Relaxed structures: BiSb5Te9

One point defect at a time was put into BiSb5Te9: Te vacancy (site 4 of 9); Te vacancy (site 6 of 9); Sb-on-Te antisite (site 9 of 9). The perfect cell has 30 atoms. Its lattice was held, and the atoms relaxed.

BiSb5Te9 (P1), relaxed in r2SCAN+D3(BJ):
30
Lattice="0 -8.5922 0 10.424 -2.1481 0.0247 1.2987 2.1481 11.101" pbc="T T T"
Te 10.387 -6.443 0.046
Te 10.387 -2.147 0.046
Te 3.823 -6.446 0.885
Te 3.823 -2.15 0.885
Sb 8.577 -8.591 1.504
Sb 8.577 -4.295 1.504
Sb 2.258 -4.298 2.262
Sb 2.258 -0.002 2.262
Te 7.061 -6.442 2.933
Te 7.061 -2.145 2.933
Te 10.849 -8.592 3.715
Te 10.849 -4.296 3.715
Te 4.202 -4.299 4.511
Te 4.202 -0.002 4.511
Sb 9.04 -6.443 5.172
Sb 9.04 -2.147 5.172
Sb 2.674 -6.447 5.932
Sb 2.674 -2.15 5.932
Te 7.523 -8.591 6.602
Te 7.523 -4.294 6.602
Te 11.273 -6.444 7.415
Te 11.273 -2.148 7.415
Te 4.7 -6.446 8.116
Te 4.7 -2.149 8.116
Sb 9.47 -8.59 8.893
Sb 9.47 -4.294 8.893
Bi 3.139 -4.297 9.629
Bi 3.139 -0.001 9.629
Te 7.931 -6.442 10.314
Te 7.931 -2.146 10.314

BiSb5Te9 (P1), relaxed in PBE+D3(BJ):
30
Lattice="0 -8.5821 0 10.0597 -2.1455 0.0667 1.2981 2.1455 11.079" pbc="T T T"
Te 10.017 -6.436 0.099
Te 10.017 -2.144 0.099
Te 3.826 -6.44 0.874
Te 3.826 -2.149 0.874
Sb 8.221 -8.581 1.544
Sb 8.221 -4.29 1.544
Sb 2.244 -4.293 2.253
Sb 2.244 -0.002 2.253
Te 6.693 -6.433 2.977
Te 6.693 -2.142 2.977
Te 10.489 -8.582 3.745
Te 10.489 -4.29 3.745
Te 4.207 -4.295 4.506
Te 4.207 -0.004 4.506
Sb 8.698 -6.436 5.203
Sb 8.698 -2.145 5.203
Sb 2.657 -6.438 5.915
Sb 2.657 -2.147 5.915
Te 7.164 -8.579 6.626
Te 7.164 -4.288 6.626
Te 10.905 -6.437 7.44
Te 10.905 -2.146 7.44
Te 4.702 -6.439 8.106
Te 4.702 -2.148 8.106
Sb 9.121 -8.581 8.918
Sb 9.121 -4.29 8.918
Bi 3.123 -4.292 9.613
Bi 3.123 -0.001 9.613
Te 7.558 -6.433 10.334
Te 7.558 -2.142 10.334

A neutral Te vacancy (site 4 of 9) in BiSb5Te9 (P1), 30-atom cell, relaxed in r2SCAN+D3(BJ):
29
Lattice="0 -8.5922 0 10.424 -2.1481 0.0247 1.2987 2.1481 11.101" pbc="T T T"
Te 10.375 -6.441 0.032
Te 10.349 -2.167 0.058
Te 3.82 -6.411 0.94
Te 3.845 -2.042 0.917
Sb 8.519 -8.598 1.434
Sb 8.581 -4.321 1.547
Sb 2.317 -4.13 2.2
Sb 2.365 -8.343 2.614
Te 7.016 -6.441 2.945
Te 7.032 -2.114 2.933
Te 10.852 -8.534 3.698
Te 10.817 -4.261 3.712
Te 4.144 -4.357 4.507
Sb 8.941 -6.385 5.185
Sb 9.004 -2.088 5.167
Sb 2.724 -6.712 5.492
Sb 2.521 -2.335 6.058
Te 7.473 -8.578 6.575
Te 7.509 -4.282 6.595
Te 0.924 -4.311 7.352
Te 11.261 -2.135 7.424
Te 4.696 -6.478 8.057
Te 4.658 -2.203 8.113
Sb 9.582 -4.292 8.864
Sb 9.455 -0.106 9.015
Bi 3.21 0.036 9.618
Bi 3.187 -4.388 9.659
Te 7.937 -6.432 10.319
Te 7.929 -2.182 10.308

A neutral Te vacancy (site 4 of 9) in BiSb5Te9 (P1), 30-atom cell, relaxed in PBE+D3(BJ):
29
Lattice="0 -8.5821 0 10.0597 -2.1455 0.0667 1.2981 2.1455 11.079" pbc="T T T"
Te 10.021 -6.42 0.077
Te 10.015 -2.165 0.145
Te 3.808 -6.434 0.925
Te 3.836 -2.024 0.924
Sb 8.192 -8.572 1.5
Sb 8.171 -4.304 1.573
Sb 2.286 -4.189 2.217
Sb 2.358 -8.44 2.603
Te 6.649 -6.457 3
Te 6.67 -2.083 2.989
Te 10.478 -8.523 3.712
Te 10.474 -4.264 3.731
Te 4.163 -4.326 4.508
Sb 8.64 -6.405 5.204
Sb 8.696 -2.096 5.184
Sb 2.724 -6.694 5.596
Sb 2.526 -2.27 5.988
Te 7.155 -8.572 6.6
Te 7.17 -4.265 6.611
Te 0.934 -4.331 7.311
Te 10.92 -2.11 7.438
Te 4.671 -6.458 8.004
Te 4.659 -2.181 8.097
Sb 9.206 -4.317 8.872
Sb 9.123 -0.072 9.027
Bi 3.132 -4.348 9.647
Bi 3.173 0.034 9.609
Te 7.568 -6.412 10.309
Te 7.554 -2.178 10.335

A neutral Te vacancy (site 6 of 9) in BiSb5Te9 (P1), 30-atom cell, relaxed in r2SCAN+D3(BJ):
29
Lattice="0 -8.5922 0 10.424 -2.1481 0.0247 1.2987 2.1481 11.101" pbc="T T T"
Te 3.83 -6.417 0.857
Te 3.857 -2.048 0.908
Sb 8.564 -4.29 1.497
Sb 8.85 -8.548 1.607
Sb 2.404 -4.204 2.247
Sb 2.237 -0.014 2.231
Te 7.09 -6.446 2.886
Te 7.191 -2.085 3.088
Te 10.829 -8.527 3.734
Te 10.841 -4.277 3.7
Te 4.145 -4.335 4.507
Te 4.138 0.042 4.6
Sb 9.021 -6.423 5.165
Sb 9.083 -2.138 5.219
Sb 2.794 -2.262 5.867
Sb 2.496 -7.092 6.467
Te 7.453 -8.564 6.578
Te 7.477 -4.278 6.552
Te 11.201 -6.434 7.43
Te 4.708 -6.369 8.072
Te 4.745 -2.172 8.076
Sb 9.49 -4.348 8.807
Sb 9.333 0.002 8.891
Bi 3.084 0.035 9.257
Bi 3.066 -4.24 9.663
Te 7.99 -6.399 10.164
Te 7.835 -2.085 10.394
Te 11.669 -4.221 11.084
Te 1.296 2.141 11.075

A neutral Te vacancy (site 6 of 9) in BiSb5Te9 (P1), 30-atom cell, relaxed in PBE+D3(BJ):
29
Lattice="0 -8.5821 0 10.0597 -2.1455 0.0667 1.2981 2.1455 11.079" pbc="T T T"
Te 10.049 -2.152 0.067
Te 3.786 -2.113 0.798
Te 3.856 -6.429 0.869
Sb 8.396 -8.558 1.615
Sb 8.264 -4.294 1.552
Sb 2.324 -4.228 2.244
Sb 2.278 -0.021 2.236
Te 6.731 -6.44 2.962
Te 6.75 -2.126 3.054
Te 0.434 -2.134 3.672
Te 10.489 -8.561 3.785
Te 4.109 -4.349 4.533
Te 4.197 0.022 4.552
Sb 8.719 -6.428 5.217
Sb 8.702 -2.121 5.222
Sb 2.756 -2.192 5.892
Sb 2.509 -6.836 6.29
Te 7.135 -8.554 6.628
Te 7.116 -4.283 6.613
Te 10.898 -6.457 7.457
Te 4.715 -6.408 8.113
Te 4.715 -2.119 8.099
Sb 9.108 -8.575 8.915
Sb 9.089 -4.264 8.895
Bi 2.873 0.061 9.177
Bi 3.112 -4.246 9.638
Te 7.64 -6.416 10.278
Te 7.524 -2.128 10.373
Te 11.31 -4.237 11.131

A neutral Sb-on-Te antisite (site 9 of 9) in BiSb5Te9 (P1), 30-atom cell, relaxed in r2SCAN+D3(BJ):
30
Lattice="0 -8.5922 0 10.424 -2.1481 0.0247 1.2987 2.1481 11.101" pbc="T T T"
Te 10.398 -6.438 0.035
Te 10.399 -2.148 0.034
Te 3.813 -6.437 0.905
Te 3.852 -2.144 0.876
Sb 8.562 -4.297 1.511
Sb 8.701 -8.592 1.556
Sb 2.176 -4.35 2.291
Sb 2.232 0.029 2.276
Te 7.095 -6.454 2.945
Te 7.095 -2.133 2.942
Sb 10.846 -8.593 3.713
Te 10.85 -4.292 3.71
Te 4.175 -4.308 4.509
Te 4.186 0.011 4.503
Sb 9.116 -6.496 5.137
Sb 9.105 -2.121 5.169
Sb 2.585 -6.454 5.926
Sb 2.694 -2.148 5.925
Te 7.539 -8.593 6.569
Te 7.495 -4.28 6.603
Te 11.262 -6.441 7.425
Te 11.269 -2.146 7.425
Te 4.716 -6.436 8.105
Te 4.731 -2.159 8.095
Sb 9.442 -8.569 8.887
Sb 9.338 -4.308 8.883
Bi 3.153 -4.306 9.633
Bi 3.226 0.001 9.646
Te 7.885 -6.447 10.288
Te 7.88 -2.129 10.336

A neutral Sb-on-Te antisite (site 9 of 9) in BiSb5Te9 (P1), 30-atom cell, relaxed in PBE+D3(BJ):
30
Lattice="0 -8.5821 0 10.0597 -2.1455 0.0667 1.2981 2.1455 11.079" pbc="T T T"
Te 10.021 -6.428 0.082
Te 10.023 -2.144 0.093
Te 3.817 -6.443 0.887
Te 3.853 -2.161 0.867
Sb 8.298 -8.576 1.58
Sb 8.216 -4.288 1.551
Sb 2.209 -8.551 2.274
Sb 2.181 -4.336 2.268
Te 6.714 -6.439 2.989
Te 6.717 -2.13 2.991
Sb 0.43 -6.438 3.676
Te 0.432 -2.144 3.679
Te 4.183 -4.308 4.498
Te 4.192 0.008 4.499
Sb 8.747 -6.476 5.176
Sb 8.757 -2.108 5.188
Sb 2.574 -6.444 5.89
Sb 2.67 -2.148 5.91
Te 7.177 -8.578 6.608
Te 7.145 -4.278 6.627
Te 10.899 -6.432 7.448
Te 10.901 -2.151 7.459
Te 4.725 -6.433 8.092
Te 4.731 -2.161 8.091
Sb 9.108 -8.57 8.922
Sb 9.035 -4.302 8.912
Bi 3.135 -4.301 9.607
Bi 3.19 0.007 9.617
Te 7.524 -6.438 10.336
Te 7.526 -2.124 10.355
